Relaxed structures: Cu2SbBr

Hydrostatic pressure was applied to Cu2SbBr. The atoms and the lattice relaxed at each pressure.

Cu2SbBr (P3m1), at 0.5 GPa, relaxed in PBE+D3(BJ) (VASP):
{"group": "P3m1", "cell": {"a": 3.988, "c": 20.032}, "sites": [["Br", "1a", 0, 0, 0.7219], ["Br", "1b", "1/3", "2/3", 0.0865], ["Br", "1c", "2/3", "1/3", 0.2441], ["Cu", "1a", 0, 0, 0.3203], ["Cu", "1a", 0, 0, 0.6033], ["Cu", "1a", 0, 0, 0.8518], ["Cu", "1c", "2/3", "1/3", 0.1182], ["Cu", "1c", "2/3", "1/3", 0.3685], ["Cu", "1c", "2/3", "1/3", 0.8098], ["Sb", "1b", "1/3", "2/3", 0.4154], ["Sb", "1b", "1/3", "2/3", 0.5541], ["Sb", "1b", "1/3", "2/3", 0.906]]}

Cu2SbBr (P3m1), at 1 GPa, relaxed in PBE+D3(BJ) (VASP):
{"group": "P3m1", "cell": {"a": 3.971, "c": 19.948}, "sites": [["Br", "1a", 0, 0, 0.723], ["Br", "1b", "1/3", "2/3", 0.0853], ["Br", "1c", "2/3", "1/3", 0.2431], ["Cu", "1a", 0, 0, 0.3188], ["Cu", "1a", 0, 0, 0.6041], ["Cu", "1a", 0, 0, 0.8534], ["Cu", "1c", "2/3", "1/3", 0.1175], ["Cu", "1c", "2/3", "1/3", 0.3679], ["Cu", "1c", "2/3", "1/3", 0.8094], ["Sb", "1b", "1/3", "2/3", 0.4154], ["Sb", "1b", "1/3", "2/3", 0.5544], ["Sb", "1b", "1/3", "2/3", 0.9077]]}

Cu2SbBr (P3m1), at 2 GPa, relaxed in PBE+D3(BJ) (VASP):
{"group": "P3m1", "cell": {"a": 3.939, "c": 19.827}, "sites": [["Br", "1a", 0, 0, 0.7245], ["Br", "1b", "1/3", "2/3", 0.0836], ["Br", "1c", "2/3", "1/3", 0.2416], ["Cu", "1a", 0, 0, 0.3158], ["Cu", "1a", 0, 0, 0.6055], ["Cu", "1a", 0, 0, 0.8556], ["Cu", "1c", "2/3", "1/3", 0.1165], ["Cu", "1c", "2/3", "1/3", 0.367], ["Cu", "1c", "2/3", "1/3", 0.8089], ["Sb", "1b", "1/3", "2/3", 0.4156], ["Sb", "1b", "1/3", "2/3", 0.5549], ["Sb", "1b", "1/3", "2/3", 0.9105]]}
